Relaxed structures: Ru2GeSi

In Ru2GeSi, one Ru atom in 16 (next to 3 Ge, 6 Ru and 4 Si) was replaced by Mn, Co or Rh. All runs used one cell of 32 atoms, in which the atoms and the lattice relaxed.

Mn substituting for Ru (next to 3 Ge, 6 Ru and 4 Si) in Ru2GeSi (P21), 1 in 16, spin-polarized, relaxed in PBE:
32
Lattice="4.7674 4.8116 -4.7545 4.7617 -4.8069 -4.7555 -4.8626 -4.8126 -4.8509" pbc="T T T"
Si 4.275 -3.211 -12.749
Ru 2.891 -6.593 -11.377
Ru 2.95 -1.803 -11.361
Ge 2.729 -4.043 -10.379
Mn 5.254 -3.03 -10.2
Ru -0.644 -5.417 -8.98
Ru -0.658 -0.616 -8.983
Ru 4.184 -0.643 -8.939
Ge 1.895 -6.434 -8.803
Ge 6.669 -1.659 -8.783
Ge 1.888 -1.622 -8.796
Si -0.477 -3.182 -7.997
Si 4.342 -3.163 -7.918
Si 4.317 1.602 -7.924
Ru 1.724 -4.168 -7.798
Ru 1.7 0.634 -7.759
Ru 6.53 0.617 -7.752
Ru 2.917 -6.587 -6.555
Ru 2.947 -1.774 -6.553
Si 0.362 -5.578 -6.429
Si 0.321 -0.794 -6.43
Si 5.153 -0.79 -6.371
Ge -2.021 -4.052 -5.611
Ge 2.772 -4.031 -5.556
Ge 2.779 0.778 -5.53
Ru 0.49 -3.009 -5.409
Ru 5.331 -3.023 -5.375
Ru 5.325 1.816 -5.399
Ru -0.592 -0.57 -4.195
Ge 1.937 -1.634 -3.978
Ru 1.774 0.637 -3.004
Si 0.367 -0.775 -1.636

Co substituting for Ru (next to 3 Ge, 6 Ru and 4 Si) in Ru2GeSi (P21), 1 in 16, spin-polarized, relaxed in PBE:
32
Lattice="4.7625 4.8064 -4.749 4.7571 -4.8044 -4.7524 -4.8571 -4.8098 -4.8471" pbc="T T T"
Si 4.276 -3.202 -12.728
Ru 2.891 -6.587 -11.367
Ru 2.926 -1.8 -11.356
Ru 7.69 -1.775 -11.286
Ge 2.741 -4.032 -10.361
Co 5.251 -3.017 -10.181
Ru -0.661 -5.409 -8.985
Ru -0.657 -0.616 -8.975
Ru 4.192 -0.631 -8.92
Ge 1.899 -6.44 -8.792
Ge 6.66 -1.656 -8.775
Ge 1.891 -1.619 -8.797
Si -0.478 -3.189 -7.981
Si 4.347 -3.159 -7.972
Si 4.32 1.606 -7.915
Ru 1.708 -4.19 -7.785
Ru 1.696 0.625 -7.767
Ru 6.531 0.618 -7.74
Ru 2.948 -1.785 -6.567
Si 0.367 -5.641 -6.405
Si 0.328 -0.792 -6.419
Si 5.143 -0.782 -6.366
Ge -2.016 -4.048 -5.603
Ge 2.779 -4.027 -5.557
Ge 2.721 0.786 -5.527
Ru 0.504 -3.008 -5.41
Ru 5.322 -3.009 -5.369
Ru 5.32 1.806 -5.378
Ru -0.594 -0.587 -4.19
Ge 1.928 -1.627 -3.974
Ru 1.778 0.652 -2.993
Si 0.376 -0.776 -1.632

Rh substituting for Ru (next to 3 Ge, 6 Ru and 4 Si) in Ru2GeSi (P21), 1 in 16, relaxed in PBE:
32
Lattice="4.7865 4.8182 -4.7572 4.7821 -4.8184 -4.7617 -4.8777 -4.8228 -4.8528" pbc="T T T"
Si 4.294 -3.209 -12.761
Ru 2.915 -6.612 -11.381
Ge 2.737 -4.057 -10.372
Rh 5.272 -3.025 -10.197
Ru -0.66 -5.423 -8.997
Ru -0.652 -0.615 -8.987
Ru 4.205 -0.596 -8.93
Ge 1.904 -6.467 -8.79
Ge 1.918 -1.632 -8.815
Ge 6.727 -1.637 -8.762
Si -0.475 -3.2 -7.993
Si 4.355 -3.214 -7.933
Ru 1.721 -4.21 -7.797
Ru 1.711 0.614 -7.803
Ru 6.564 0.621 -7.752
Ru -1.871 -6.616 -6.625
Ru 2.967 -1.796 -6.581
Ru 2.981 3.034 -6.547
Si 0.321 -5.597 -6.426
Si 0.332 -0.804 -6.437
Si 5.168 -0.791 -6.384
Ge -2.04 -4.048 -5.603
Ge 2.789 -4.046 -5.566
Ge 2.793 0.773 -5.579
Ru 0.518 -3.015 -5.428
Ru 5.343 -3.011 -5.381
Ru 5.352 1.806 -5.377
Ru -0.605 -0.616 -4.19
Ge 1.94 -1.621 -3.997
Si -0.424 -3.189 -3.185
Ru 1.782 0.64 -2.986
Si 0.391 -0.79 -1.623
